Relaxed structures: MoTe2

The amount of As in MoTe2 was varied, by putting it in place of one Te atom (site 2 of 3) in cells of 63, 36 and 9 atoms. In each cell the atoms and the lattice relaxed.

MoTe2 (P-6m2), relaxed in LDA (GPAW):
{"group": "P-6m2", "cell": {"a": 3.459, "c": 21.465}, "sites": [["Mo", "1a", 0, 0, 0], ["Mo", "2h", "1/3", "2/3", 0.3193], ["Te", "2g", 0, 0, 0.2357], ["Te", "2g", 0, 0, 0.4027], ["Te", "2h", "1/3", "2/3", 0.0835]]}

As substituting for Te (site 2 of 3) in MoTe2 (P-6m2), 2.38% As, spin-polarized, relaxed in r2SCAN+rVV10 (our DFT code):
{"group": "P3", "cell": {"a": 9.363, "c": 21.894}, "sites": [["As", "1a", 0, 0, 0.3907], ["Mo", "1a", 0, 0, 0.0005], ["Mo", "1c", "2/3", "1/3", 0.3242], ["Mo", "1c", "2/3", "1/3", 0.6767], ["Mo", "3d", 0.0952, 0.4762, 0.6767], ["Mo", "3d", 0.0957, 0.477, 0.324], ["Mo", "3d", 0.1429, 0.7143, 0.0004], ["Mo", "3d", 0.2358, 0.1886, 0.3234], ["Mo", "3d", 0.2377, 0.1902, 0.6764], ["Mo", "3d", 0.4287, 0.1428, 0.0004], ["Te", "1a", 0, 0, 0.2397], ["Te", "1a", 0, 0, 0.5939], ["Te", "1a", 0, 0, 0.7585], ["Te", "1c", "2/3", "1/3", 0.0824], ["Te", "1c", "2/3", "1/3", 0.9184], ["Te", "3d", 0.0953, 0.4762, 0.9184], ["Te", "3d", 0.0953, 0.4763, 0.0824], ["Te", "3d", 0.1425, 0.7161, 0.4058], ["Te", "3d", 0.1426, 0.7144, 0.7587], ["Te", "3d", 0.1431, 0.7143, 0.5948], ["Te", "3d", 0.1436, 0.7146, 0.2417], ["Te", "3d", 0.238, 0.1904, 0.9184], ["Te", "3d", 0.2383, 0.1906, 0.0824], ["Te", "3d", 0.4265, 0.1419, 0.4057], ["Te", "3d", 0.4283, 0.1429, 0.7587], ["Te", "3d", 0.4288, 0.1428, 0.5948], ["Te", "3d", 0.4293, 0.1425, 0.242]]}

As substituting for Te (site 2 of 3) in MoTe2 (P-6m2), 2.38% As, spin-polarized, relaxed in rVV10 (our DFT code):
{"group": "P3", "cell": {"a": 9.511, "c": 21.846}, "sites": [["As", "1a", 0, 0, 0.6026], ["Mo", "1a", 0, 0, 0.9993], ["Mo", "1b", "1/3", "2/3", 0.3249], ["Mo", "1b", "1/3", "2/3", 0.6746], ["Mo", "3d", 0.0468, 0.8146, 0.6753], ["Mo", "3d", 0.0475, 0.81, 0.3253], ["Mo", "3d", 0.1428, 0.4287, 0.9995], ["Mo", "3d", 0.4287, 0.2857, 0.9995], ["Mo", "3d", 0.4763, 0.0952, 0.3249], ["Mo", "3d", 0.4771, 0.0951, 0.6746], ["Te", "1a", 0, 0, 0.2416], ["Te", "1a", 0, 0, 0.4097], ["Te", "1a", 0, 0, 0.7614], ["Te", "1b", "1/3", "2/3", 0.0831], ["Te", "1b", "1/3", "2/3", 0.9158], ["Te", "3d", 0.0476, 0.8096, 0.083], ["Te", "3d", 0.0477, 0.8093, 0.9159], ["Te", "3d", 0.1422, 0.4256, 0.5916], ["Te", "3d", 0.1426, 0.4286, 0.7581], ["Te", "3d", 0.1427, 0.4288, 0.4084], ["Te", "3d", 0.143, 0.4282, 0.2414], ["Te", "3d", 0.4248, 0.2829, 0.5916], ["Te", "3d", 0.4281, 0.2855, 0.2414], ["Te", "3d", 0.4283, 0.2848, 0.7581], ["Te", "3d", 0.4288, 0.2857, 0.4084], ["Te", "3d", 0.4762, 0.0953, 0.0831], ["Te", "3d", 0.4763, 0.0953, 0.9158]]}

As substituting for Te (site 2 of 3) in MoTe2 (P-6m2), 4.17% As, spin-polarized, relaxed in r2SCAN+rVV10 (our DFT code):
{"group": "P3m1", "cell": {"a": 7.068, "c": 21.879}, "sites": [["As", "1a", 0, 0, 0.3969], ["Mo", "1a", 0, 0, 0.0003], ["Mo", "1c", "2/3", "1/3", 0.3253], ["Mo", "1c", "2/3", "1/3", 0.6761], ["Mo", "3d", 0.1605, 0.321, 0.3249], ["Mo", "3d", 0.1664, 0.3328, 0.6758], ["Mo", "3d", 0.5001, 0.0002, 0.0002], ["Te", "1a", 0, 0, 0.2389], ["Te", "1a", 0, 0, 0.5932], ["Te", "1a", 0, 0, 0.7581], ["Te", "1c", "2/3", "1/3", 0.0825], ["Te", "1c", "2/3", "1/3", 0.918], ["Te", "3d", 0.0003, 0.5001, 0.7581], ["Te", "3d", 0.0018, 0.5009, 0.4067], ["Te", "3d", 0.1666, 0.3332, 0.9181], ["Te", "3d", 0.1668, 0.3337, 0.0824], ["Te", "3d", 0.5001, 0.0003, 0.594], ["Te", "3d", 0.5003, 0.0006, 0.2434]]}

As substituting for Te (site 2 of 3) in MoTe2 (P-6m2), 4.17% As, spin-polarized, relaxed in rVV10 (our DFT code):
{"group": "P3m1", "cell": {"a": 7.189, "c": 21.757}, "sites": [["As", "1a", 0, 0, 0.3985], ["Mo", "1a", 0, 0, 0.0005], ["Mo", "1c", "2/3", "1/3", 0.3273], ["Mo", "1c", "2/3", "1/3", 0.6742], ["Mo", "3d", 0.1628, 0.3256, 0.3269], ["Mo", "3d", 0.1662, 0.3324, 0.6737], ["Mo", "3d", 0.5001, 0.0002, 0.0004], ["Te", "1a", 0, 0, 0.2403], ["Te", "1a", 0, 0, 0.589], ["Te", "1a", 0, 0, 0.7578], ["Te", "1c", "2/3", "1/3", 0.0845], ["Te", "1c", "2/3", "1/3", 0.9165], ["Te", "3d", 0.0005, 0.5002, 0.7579], ["Te", "3d", 0.0013, 0.5007, 0.4103], ["Te", "3d", 0.1666, 0.3332, 0.9166], ["Te", "3d", 0.1668, 0.3336, 0.0844], ["Te", "3d", 0.5002, 0.0004, 0.5903], ["Te", "3d", 0.5005, 0.001, 0.2434]]}

As substituting for Te (site 2 of 3) in MoTe2 (P-6m2), 16.7% As, relaxed in r2SCAN+rVV10 (our DFT code):
9
Lattice="3.5383 0 0 -1.7692 3.0643 0 0 0 20.7753" pbc="T T T"
Mo 0 0 0.037
Te 0 2.043 1.835
Te 0 0 5.304
Mo 0 2.043 7.141
As 0 0 8.577
Te 0 0 11.938
Mo 0 2.043 13.726
Te 0 0 15.525
Te 0 2.043 19.018

As substituting for Te (site 2 of 3) in MoTe2 (P-6m2), 16.7% As, relaxed in rVV10 (our DFT code):
9
Lattice="3.5957 0 0 -1.7979 3.114 0 0 0 20.8769" pbc="T T T"
Mo 0 0 0.036
Te 0 2.076 1.864
Te 0 0 5.296
Mo 0 2.076 7.165
As 0 0 8.627
Te 0 0 11.988
Mo 0 2.076 13.807
Te 0 0 15.635
Te 0 2.076 19.089

As substituting for Te (site 2 of 3) in MoTe2 (P-6m2), 16.7% As, relaxed in LDA (GPAW):
9
Lattice="3.462 0 0 -1.731 2.9981 0 0 0 20.11" pbc="T T T"
Mo 0 0 0.034
Te 0 1.999 1.829
Te 0 0 5.06
Mo 0 1.999 6.888
As 0 0 8.34
Te 0 0 11.526
Mo 0 1.999 13.306
Te 0 0 15.102
Te 0 1.999 18.355
